Magnetic moments of MnZr3O4F6 (Fm-3m)

The starting structure is that of PbZr3O4F6 (Fm-3m), with Pb replaced by Mn.

VASP relaxed the atoms and the lattice in PBE+U, with PBE PAW potentials (O, F, Mn_pv, Zr_sv), a 520 eV cutoff, Gaussian smearing of 0.05 eV, U = 3.9 eV on Mn d and 4×4×4 k-points along the computed cell's own vectors. r2SCAN was run once at that geometry, with no U, from the same starting spins. The spins are collinear and spin–orbit coupling is left out, so no moment has an orbital part. An atom's moment is the part within a sphere round it, so the atoms' moments needn't add up to the cell's. In a test, such moments on V to Ni lay typically 0.2 to 0.4 μB from measured ordered moments. In a test, a search of spin orders like the one below ended with antiparallel spins for three in four known antiferromagnets, and with parallel ones for seven in eight ferromagnets.

Computing times, on virtual CPUs of a shared Intel Xeon server
Method | k-points | Work | Runs | Total CPU time
PBE+U (VASP) | 4×4×4 | 1 cell of 28 atoms, relaxed | 4 | 2.4 h
r2SCAN (VASP) | 4×4×4 | 1 cell of 28 atoms, fixed geometry | 1 | 1.8 h
A total includes any relaxation, mostly from another method's geometry, and further runs for band edges, spin states, other properties or references, whose cells and meshes can differ.

A machine-learned potential finds that the relaxed structure, once disturbed, distorts and gains about 17 meV per atom or more. The PBE+U formation energy is against the pure elements, each relaxed by the same method but with no U on Mn. It includes the fitted corrections of Wang et al. (2021) that the Materials Project uses: −0.687 eV for each O, −0.462 eV for each F and −1.668 eV for each Mn. In a test on known compounds, such values lay typically 0.05 eV per atom from measured enthalpies, and over 0.18 in one case of ten. It doesn't show whether the crystal is stable against other compounds.

Net spin moment of the 28-atom cell: PBE+U gives 0.00 μB, r2SCAN gives 0.00 μB
Formation energy: PBE+U gives −3.708 eV/atom
Volume: PBE+U gives 11.44 Å³ per atom

In PBE+U the state given has antiparallel spins that cancel, and a gap at the computed k-points. Its spins started with sizes of 5 μB on Mn. The crystal was first relaxed from a start with parallel spins, and one other pattern of signs was then tried at that geometry. That lay 2 meV per atom of Mn below the first state, so it was relaxed in its turn and is the one given. The first had parallel spins, with a net moment of 10.00 μB for this cell. So small a difference leaves the true order open. The relaxation kept the symmetry of the atoms and their starting spins. Any distortions of under 0.02 Å were then averaged out.

The crystal is cubic (Fm-3m). Its 28-atom cell in JSON:
{"lattice_angstrom": [[0.0, 5.4309, 5.4309], [5.4309, 0.0, 5.4309], [5.4309, 5.4309, 0.0]], "species": ["O", "O", "O", "O", "O", "O", "O", "O", "F", "F", "F", "F", "F", "F", "F", "F", "F", "F", "F", "F", "Mn", "Mn", "Zr", "Zr", "Zr", "Zr", "Zr", "Zr"], "fractional": [[0.8792, 0.3623, 0.8792], [0.1208, 0.1208, 0.6377], [0.6377, 0.1208, 0.1208], [0.1208, 0.1208, 0.1208], [0.3623, 0.8792, 0.8792], [0.8792, 0.8792, 0.8792], [0.8792, 0.8792, 0.3623], [0.1208, 0.6377, 0.1208], [0.1726, 0.8274, 0.5], [0.5, 0.8274, 0.1726], [0.1726, 0.5, 0.5], [0.5, 0.5, 0.8274], [0.5, 0.5, 0.1726], [0.5, 0.8274, 0.5], [0.1726, 0.5, 0.8274], [0.8274, 0.5, 0.5], [0.5, 0.1726, 0.5], [0.8274, 0.5, 0.1726], [0.5, 0.1726, 0.8274], [0.8274, 0.1726, 0.5], [0.75, 0.75, 0.75], [0.25, 0.25, 0.25], [0.225, 0.225, 0.775], [0.225, 0.775, 0.775], [0.775, 0.225, 0.225], [0.225, 0.775, 0.225], [0.775, 0.225, 0.775], [0.775, 0.775, 0.225]]}

Spin moments in μB, in the same order of atoms:
PBE+U: 0.00 0.00 0.00 0.00 0.00 0.00 0.00 0.00 0.00 0.00 0.00 0.00 0.00 0.00 0.00 0.00 0.00 0.00 0.00 0.00 4.71 −4.71 0.00 0.00 0.00 0.00 0.00 0.00
r2SCAN: 0.01 −0.01 −0.01 −0.01 0.01 0.01 0.01 −0.01 0.00 0.00 0.00 0.00 0.00 0.00 0.00 0.00 0.00 0.00 0.00 0.00 4.66 −4.66 0.00 0.00 0.00 0.00 0.00 0.00